Relaxed structures: WSSe

One point defect at a time was put into a sheet of WSSe: S vacancy; W vacancy. The perfect cell has 36 atoms. Its lattice was held, and the atoms relaxed.

A neutral S vacancy in a sheet of WSSe, 36-atom cell, relaxed in PBE (GPAW):
35
Lattice="9.7523 5.6305 0 -9.7523 5.6305 0 0 0 16.2577" pbc="T T F"
Se 1.625 0.938 6.408
Se -1.619 0.954 6.501
Se -0.01 3.74 6.501
Se 3.261 3.74 6.501
Se -3.251 3.754 6.53
Se 6.502 3.754 6.53
Se -4.883 6.585 6.501
Se -1.625 6.569 6.535
Se 1.625 6.568 6.53
Se 4.876 6.569 6.535
Se 0.017 9.382 6.501
Se 3.234 9.382 6.501
W 0.066 1.839 8.166
W 3.185 1.839 8.166
W -3.243 1.878 8.241
W -4.904 4.708 8.217
W -1.623 4.685 8.241
W 1.625 4.66 8.217
W 4.874 4.685 8.241
W 8.154 4.708 8.217
W -8.127 4.768 8.166
W -3.258 7.509 8.241
W 0.005 7.513 8.241
W 3.246 7.513 8.241
S -1.542 0.944 9.743
S 0.037 3.679 9.743
S 3.214 3.679 9.743
S -6.548 3.823 9.743
S -4.96 6.575 9.743
S 0.047 9.454 9.743
S -3.27 3.765 9.768
S 6.521 3.765 9.768
S 1.625 6.547 9.768
S -1.625 6.569 9.781
S 4.876 6.569 9.781

A neutral W vacancy in a sheet of WSSe, 36-atom cell, relaxed in PBE (GPAW):
35
Lattice="9.7523 5.6305 0 -9.7523 5.6305 0 0 0 16.2577" pbc="T T F"
Se -1.609 0.948 6.533
Se 1.609 0.948 6.533
Se -3.197 3.723 6.525
Se 0 3.735 6.533
Se 3.197 3.723 6.525
Se -6.482 3.754 6.485
Se 6.482 3.754 6.485
Se -4.867 6.551 6.485
Se -1.615 6.586 6.485
Se 1.615 6.586 6.485
Se 4.867 6.551 6.485
Se 0 9.446 6.525
W -8.07 4.713 8.241
W -4.842 4.672 8.202
W -1.579 4.731 8.241
W 1.579 4.731 8.241
W 4.842 4.672 8.202
W 8.07 4.713 8.241
W -6.491 7.448 8.241
W 6.491 7.448 8.241
W -3.251 7.507 8.19
W 0 7.547 8.202
W 3.251 7.507 8.19
S -6.451 3.727 9.743
S -3.209 3.73 9.743
S 3.209 3.73 9.743
S 6.451 3.727 9.743
S -4.828 6.539 9.743
S 4.828 6.539 9.743
S -1.624 6.626 9.743
S 1.624 6.626 9.743
S 0 9.432 9.743
S 0 3.868 9.775
S -8.028 6.512 9.775
S 8.028 6.512 9.775
